Relaxed structures: Fe2Pd3Ni3

Biaxial strain was applied to Fe2Pd3Ni3 in the (001) plane. Positive strain is tensile. Indices refer to the conventional cell of the ordered crystal (Pm). On the hexagonal axes of the simpler crystal in which Ni and Pd aren't told apart, (001) is of the type {0001}. The atoms and the rest of the lattice relaxed, so that the only stress is the imposed one.

Fe2Pd3Ni3 (Pm), -1.5% biaxial strain in the (001) plane, spin-polarized, relaxed in PBEsol (VASP):
{"group": "Pm", "cell": {"a": 4.359, "b": 2.596, "c": 8.761, "beta": 102.62}, "sites": [["Fe", "1a", 0.0011, 0, 0.9986], ["Fe", "1b", 0.5164, 0.5, 0.0014], ["Ni", "1a", 0.4801, 0, 0.5137], ["Ni", "1a", 0.7722, 0, 0.2307], ["Ni", "1b", 0.7427, 0.5, 0.7584], ["Pd", "1a", 0.2439, 0, 0.7573], ["Pd", "1b", 0.2839, 0.5, 0.2508], ["Pd", "1b", 0.9598, 0.5, 0.4891]]}

Fe2Pd3Ni3 (Pm), -0.75% biaxial strain in the (001) plane, spin-polarized, relaxed in PBEsol (VASP):
{"group": "Pm", "cell": {"a": 4.392, "b": 2.616, "c": 8.695, "beta": 102.16}, "sites": [["Fe", "1a", 0.9972, 0, 0.9979], ["Fe", "1b", 0.5174, 0.5, 0.0022], ["Ni", "1a", 0.4841, 0, 0.511], ["Ni", "1a", 0.7657, 0, 0.2331], ["Ni", "1b", 0.7459, 0.5, 0.7575], ["Pd", "1a", 0.249, 0, 0.7581], ["Pd", "1b", 0.2754, 0.5, 0.2489], ["Pd", "1b", 0.9653, 0.5, 0.4913]]}

Fe2Pd3Ni3 (Pm), +0.75% biaxial strain in the (001) plane, spin-polarized, relaxed in PBEsol (VASP):
{"group": "Pm", "cell": {"a": 4.459, "b": 2.656, "c": 8.595, "beta": 101.95}, "sites": [["Fe", "1a", 0.9925, 0, 0.9971], ["Fe", "1b", 0.5198, 0.5, 0.0031], ["Ni", "1a", 0.4884, 0, 0.5085], ["Ni", "1a", 0.76, 0, 0.2355], ["Ni", "1b", 0.7479, 0.5, 0.7566], ["Pd", "1a", 0.2533, 0, 0.759], ["Pd", "1b", 0.2684, 0.5, 0.2471], ["Pd", "1b", 0.9698, 0.5, 0.4931]]}

Fe2Pd3Ni3 (Pm), +1.5% biaxial strain in the (001) plane, spin-polarized, relaxed in PBEsol (VASP):
{"group": "Pm", "cell": {"a": 4.492, "b": 2.675, "c": 8.55, "beta": 101.97}, "sites": [["Fe", "1a", 0.9907, 0, 0.9969], ["Fe", "1b", 0.521, 0.5, 0.0034], ["Ni", "1a", 0.4899, 0, 0.5077], ["Ni", "1a", 0.7583, 0, 0.2361], ["Ni", "1b", 0.7482, 0.5, 0.7564], ["Pd", "1a", 0.2546, 0, 0.7594], ["Pd", "1b", 0.2664, 0.5, 0.2465], ["Pd", "1b", 0.9708, 0.5, 0.4936]]}

Fe2Pd3Ni3 (Pm), +1.5% biaxial strain in the (001) plane, other dimensions held, spin-polarized, relaxed in PBEsol (VASP):
{"group": "Pm", "cell": {"a": 4.492, "b": 2.675, "c": 8.648, "beta": 102.18}, "sites": [["Fe", "1a", 0.9924, 0, 0.9972], ["Fe", "1b", 0.5203, 0.5, 0.003], ["Ni", "1a", 0.4879, 0, 0.5088], ["Ni", "1a", 0.7609, 0, 0.235], ["Ni", "1b", 0.7475, 0.5, 0.7569], ["Pd", "1a", 0.2529, 0, 0.7592], ["Pd", "1b", 0.2693, 0.5, 0.247], ["Pd", "1b", 0.9688, 0.5, 0.4929]]}
